Relaxed structures: NbSiC2

The amount of N in NbSiC2 was varied, by putting it in place of one C atom (site 1 of 6) in cells of 36 and 12 atoms. In each cell the atoms and the lattice relaxed.

NbSiC2 (P3m1), relaxed in PBE (Quantum ESPRESSO):
{"group": "P3m1", "cell": {"a": 3.215, "c": 16.507}, "sites": [["C", "1a", 0, 0, 0.2324], ["C", "1a", 0, 0, 0.5357], ["C", "1b", "1/3", "2/3", 0.3832], ["C", "1b", "1/3", "2/3", 0.8675], ["C", "1c", "2/3", "1/3", 0.0522], ["C", "1c", "2/3", "1/3", 0.6864], ["Nb", "1b", "1/3", "2/3", 0.9951], ["Nb", "1c", "2/3", "1/3", 0.1759], ["Nb", "1c", "2/3", "1/3", 0.8186], ["Si", "1a", 0, 0, 0.3474], ["Si", "1a", 0, 0, 0.6524], ["Si", "1b", "1/3", "2/3", 0.4995]]}

N substituting for C (site 1 of 6) in NbSiC2 (P3m1), 5.56% N, relaxed in r2SCAN (VASP):
{"group": "P31m", "cell": {"a": 5.55, "c": 16.428}, "sites": [["C", "1a", 0, 0, 0.6166], ["C", "2b", "1/3", "2/3", 0.1331], ["C", "2b", "1/3", "2/3", 0.6167], ["C", "3c", 0, 0.3332, 0.7673], ["C", "3c", 0, 0.3334, 0.464], ["C", "3c", 0, 0.6668, 0.3135], ["C", "3c", 0, 0.6698, 0.9481], ["N", "1a", 0, 0, 0.1337], ["Nb", "1a", 0, 0, 0.0066], ["Nb", "2b", "1/3", "2/3", 0.0048], ["Nb", "3c", 0, 0.6665, 0.824], ["Nb", "3c", 0, 0.6688, 0.1813], ["Si", "1a", 0, 0, 0.5002], ["Si", "2b", "1/3", "2/3", 0.5003], ["Si", "3c", 0, 0.3333, 0.6525], ["Si", "3c", 0, 0.3338, 0.3474]]}

N substituting for C (site 1 of 6) in NbSiC2 (P3m1), 5.56% N, relaxed in PBEsol (VASP):
{"group": "P31m", "cell": {"a": 5.527, "c": 16.375}, "sites": [["C", "1a", 0, 0, 0.6167], ["C", "2b", "1/3", "2/3", 0.1331], ["C", "2b", "1/3", "2/3", 0.6168], ["C", "3c", 0, 0.3332, 0.768], ["C", "3c", 0, 0.3334, 0.4637], ["C", "3c", 0, 0.6668, 0.3126], ["C", "3c", 0, 0.6698, 0.9484], ["N", "1a", 0, 0, 0.1337], ["Nb", "1a", 0, 0, 0.0075], ["Nb", "2b", "1/3", "2/3", 0.0055], ["Nb", "3c", 0, 0.6665, 0.8248], ["Nb", "3c", 0, 0.6692, 0.1809], ["Si", "1a", 0, 0, 0.4999], ["Si", "2b", "1/3", "2/3", 0.5], ["Si", "3c", 0, 0.3333, 0.6526], ["Si", "3c", 0, 0.3338, 0.3467]]}

N substituting for C (site 1 of 6) in NbSiC2 (P3m1), 16.7% N, relaxed in r2SCAN (VASP):
12
Lattice="3.1884 0 0 -1.5942 2.7613 0 0 0 16.4661" pbc="T T T"
C 0 1.841 0.866
Nb 0 1.841 2.894
C 1.594 0.92 3.841
Si 1.594 0.92 5.723
C 0 0 6.317
Si 0 0 8.226
C 1.594 0.92 8.826
Si 1.594 0.92 10.738
C 0 1.841 11.299
Nb 0 1.841 13.458
N 0 0 14.299
Nb 0 0 16.364

N substituting for C (site 1 of 6) in NbSiC2 (P3m1), 16.7% N, relaxed in PBEsol (VASP):
12
Lattice="3.175 0 0 -1.5875 2.7496 0 0 0 16.4189" pbc="T T T"
C 0 1.833 0.856
Nb 0 1.833 2.873
C 1.588 0.917 3.819
Si 1.588 0.917 5.706
C 0 0 6.296
Si 0 0 8.207
C 1.588 0.917 8.805
Si 1.588 0.917 10.719
C 0 1.833 11.285
Nb 0 1.833 13.432
N 0 0 14.257
Nb 0 0 16.299

N substituting for C (site 1 of 6) in NbSiC2 (P3m1), 16.7% N, relaxed in PBE (Quantum ESPRESSO):
12
Lattice="3.1969 0 0 -1.5984 2.7686 0 0 0 16.5275" pbc="T T T"
C 0 1.846 0.868
Nb 0 1.846 2.899
C 1.598 0.923 3.851
Si 1.598 0.923 5.745
C 0 0 6.339
Si 0 0 8.258
C 1.598 0.923 8.86
Si 1.598 0.923 10.782
C 0 1.846 11.35
Nb 0 1.846 13.515
N 0 0 14.352
Nb 0 0 16.416
